Relaxed structures: ZnTe

In ZnTe, one Zn atom in 12 was replaced by Ti, Mo or Pd. All runs used one cell of 24 atoms, in which the atoms and the lattice relaxed.

Ti substituting for Zn in ZnTe (P6422), 1 in 12, spin-polarized, relaxed in r2SCAN:
{"group": "C222", "cell": {"a": 8.558, "b": 15.023, "c": 9.797}, "sites": [["Te", "2c", 0, 0.5, 0.5], ["Te", "2d", 0, 0, 0.5], ["Te", "4k", 0.25, 0.25, 0.4967], ["Te", "8l", 0.1263, 0.1296, 0.8278], ["Te", "8l", 0.1269, 0.3759, 0.1655], ["Ti", "2a", 0, 0, 0], ["Zn", "2b", 0, 0.5, 0], ["Zn", "4k", 0.25, 0.25, 0.9998], ["Zn", "8l", 0.1229, 0.3736, 0.6643], ["Zn", "8l", 0.1251, 0.1248, 0.3351]]}

Ti substituting for Zn in ZnTe (P6422), 1 in 12, spin-polarized, relaxed in PBEsol:
{"group": "C222", "cell": {"a": 8.492, "b": 14.877, "c": 9.655}, "sites": [["Te", "2c", 0, 0.5, 0.5], ["Te", "2d", 0, 0, 0.5], ["Te", "4k", 0.25, 0.25, 0.4971], ["Te", "8l", 0.1259, 0.1281, 0.8293], ["Te", "8l", 0.1259, 0.3755, 0.1655], ["Ti", "2a", 0, 0, 0], ["Zn", "2b", 0, 0.5, 0], ["Zn", "4k", 0.25, 0.25, 0.9999], ["Zn", "8l", 0.1227, 0.3734, 0.6638], ["Zn", "8l", 0.1262, 0.1238, 0.3346]]}

Mo substituting for Zn in ZnTe (P6422), 1 in 12, spin-polarized, relaxed in r2SCAN:
24
Lattice="8.3696 0 0 -4.1848 7.4561 -0.1117 0 -0.1445 9.8377" pbc="T T T"
Zn 0.912 1.775 -0.001
Zn 3.155 5.875 0.157
Te 3.125 2.063 1.493
Te 0.744 5.565 1.564
Te 7.219 1.787 1.675
Te -2.968 5.782 1.726
Zn 4.233 3.834 3.177
Mo 3.232 -0.044 3.294
Zn 6.049 -0.044 3.294
Zn 0.048 3.535 3.299
Te 1.217 1.587 4.75
Te 3.034 5.582 4.801
Te 4.929 1.804 4.912
Te -1.06 5.306 4.983
Zn 7.339 1.494 6.319
Zn 5.097 5.594 6.478
Zn 1.03 5.368 6.589
Zn 2.939 1.982 6.733
Te -0.051 3.404 8.063
Te 2.087 -0.116 8.213
Te 6.212 -0.116 8.213
Te 4.133 3.821 8.251
Zn -1.245 5.243 9.581
Zn 5.214 1.856 9.725

Mo substituting for Zn in ZnTe (P6422), 1 in 12, spin-polarized, relaxed in PBEsol:
24
Lattice="8.27 0 0 -4.135 7.355 -0.1301 0 -0.1688 9.703" pbc="T T T"
Zn 0.874 1.708 0.001
Zn 3.11 5.872 0.245
Te 3.084 2.02 1.467
Te 0.692 5.496 1.505
Te 7.109 1.781 1.662
Te -2.881 5.742 1.727
Zn 4.25 3.762 3.114
Mo 3.208 -0.052 3.249
Zn 5.987 -0.052 3.249
Zn 0.115 3.489 3.254
Te 1.254 1.51 4.641
Te 2.974 5.47 4.706
Te 4.827 1.756 4.863
Te -1.051 5.231 4.901
Zn 7.245 1.379 6.123
Zn 5.009 5.543 6.367
Zn 1.008 5.274 6.517
Zn 2.847 2.03 6.691
Te -0.048 3.263 7.883
Te 2.105 -0.136 8.101
Te 6.173 -0.136 8.101
Te 4.087 3.82 8.188
Zn -1.288 5.053 9.38
Zn 5.143 1.808 9.554

Pd substituting for Zn in ZnTe (P6422), 1 in 12, relaxed in r2SCAN:
{"group": "C222", "cell": {"a": 8.508, "b": 14.986, "c": 9.681}, "sites": [["Pd", "2a", 0, 0, 0], ["Te", "2c", 0, 0.5, 0.5], ["Te", "2d", 0, 0, 0.5], ["Te", "4k", 0.25, 0.25, 0.5081], ["Te", "8l", 0.1112, 0.1277, 0.8323], ["Te", "8l", 0.1255, 0.3753, 0.1654], ["Zn", "2b", 0, 0.5, 0], ["Zn", "4k", 0.25, 0.25, 0.9952], ["Zn", "8l", 0.1288, 0.3783, 0.6723], ["Zn", "8l", 0.1297, 0.1261, 0.3399]]}

Pd substituting for Zn in ZnTe (P6422), 1 in 12, relaxed in PBEsol:
{"group": "C222", "cell": {"a": 8.436, "b": 14.876, "c": 9.52}, "sites": [["Pd", "2a", 0, 0, 0], ["Te", "2c", 0, 0.5, 0.5], ["Te", "2d", 0, 0, 0.5], ["Te", "4k", 0.25, 0.25, 0.5104], ["Te", "8l", 0.1103, 0.1273, 0.8329], ["Te", "8l", 0.1256, 0.3749, 0.1651], ["Zn", "2b", 0, 0.5, 0], ["Zn", "4k", 0.25, 0.25, 0.9939], ["Zn", "8l", 0.1296, 0.3792, 0.6734], ["Zn", "8l", 0.1304, 0.1266, 0.3411]]}
